Relaxed structures: ThRu3Si2

Biaxial strain was applied to ThRu3Si2 in the (11-20) plane. Positive strain is tensile. Indices refer to the conventional cell of the ordered crystal (P6/mmm). The atoms and the rest of the lattice relaxed, so that the only stress is the imposed one.

ThRu3Si2 (P6/mmm), unstable to distortion according to a learned potential, relaxed in r2SCAN:
{"group": "P6/mmm", "cell": {"a": 5.643, "c": 3.56}, "sites": [["Ru", "3g", 0, 0.5, 0.5], ["Si", "2c", "1/3", "2/3", 0], ["Th", "1a", 0, 0, 0]]}

ThRu3Si2 (P6/mmm), +1% biaxial strain in the (11-20) plane, relaxed in r2SCAN:
{"group": "Cmmm", "cell": {"a": 5.6, "b": 9.872, "c": 3.596}, "sites": [["Ru", "2c", 0, 0.5, 0.5], ["Ru", "4f", 0.25, 0.25, 0.5], ["Si", "4i", 0, 0.333, 0], ["Th", "2a", 0, 0, 0]]}

ThRu3Si2 (P6/mmm), +1% biaxial strain in the (11-20) plane, relaxed in PBEsol:
{"group": "Cmmm", "cell": {"a": 5.524, "b": 9.745, "c": 3.628}, "sites": [["Ru", "2c", 0, 0.5, 0.5], ["Ru", "4f", 0.25, 0.25, 0.5], ["Si", "4i", 0, 0.333, 0], ["Th", "2a", 0, 0, 0]]}

ThRu3Si2 (P6/mmm), +2% biaxial strain in the (11-20) plane, relaxed in r2SCAN:
{"group": "Cmmm", "cell": {"a": 5.554, "b": 9.97, "c": 3.631}, "sites": [["Ru", "2c", 0, 0.5, 0.5], ["Ru", "4f", 0.25, 0.25, 0.5], ["Si", "4i", 0, 0.3326, 0], ["Th", "2a", 0, 0, 0]]}

ThRu3Si2 (P6/mmm), +2% biaxial strain in the (11-20) plane, relaxed in PBEsol:
{"group": "Cmmm", "cell": {"a": 5.476, "b": 9.842, "c": 3.664}, "sites": [["Ru", "2c", 0, 0.5, 0.5], ["Ru", "4f", 0.25, 0.25, 0.5], ["Si", "4i", 0, 0.3327, 0], ["Th", "2a", 0, 0, 0]]}

ThRu3Si2 (P6/mmm), +3% biaxial strain in the (11-20) plane, relaxed in r2SCAN:
{"group": "Cmmm", "cell": {"a": 5.504, "b": 10.068, "c": 3.667}, "sites": [["Ru", "2c", 0, 0.5, 0.5], ["Ru", "4f", 0.25, 0.25, 0.5], ["Si", "4i", 0, 0.3321, 0], ["Th", "2a", 0, 0, 0]]}

ThRu3Si2 (P6/mmm), +3% biaxial strain in the (11-20) plane, relaxed in PBEsol:
{"group": "Cmmm", "cell": {"a": 5.426, "b": 9.938, "c": 3.699}, "sites": [["Ru", "2c", 0, 0.5, 0.5], ["Ru", "4f", 0.25, 0.25, 0.5], ["Si", "4i", 0, 0.3322, 0], ["Th", "2a", 0, 0, 0]]}

ThRu3Si2 (P6/mmm), +3% biaxial strain in the (11-20) plane, other dimensions held, relaxed in r2SCAN:
{"group": "Cmmm", "cell": {"a": 5.643, "b": 10.068, "c": 3.667}, "sites": [["Ru", "2c", 0, 0.5, 0.5], ["Ru", "4f", 0.25, 0.25, 0.5], ["Si", "4i", 0, 0.3327, 0], ["Th", "2a", 0, 0, 0]]}

ThRu3Si2 (P6/mmm), +3% biaxial strain in the (11-20) plane, other dimensions held, relaxed in PBEsol:
{"group": "Cmmm", "cell": {"a": 5.571, "b": 9.938, "c": 3.699}, "sites": [["Ru", "2c", 0, 0.5, 0.5], ["Ru", "4f", 0.25, 0.25, 0.5], ["Si", "4i", 0, 0.3327, 0], ["Th", "2a", 0, 0, 0]]}
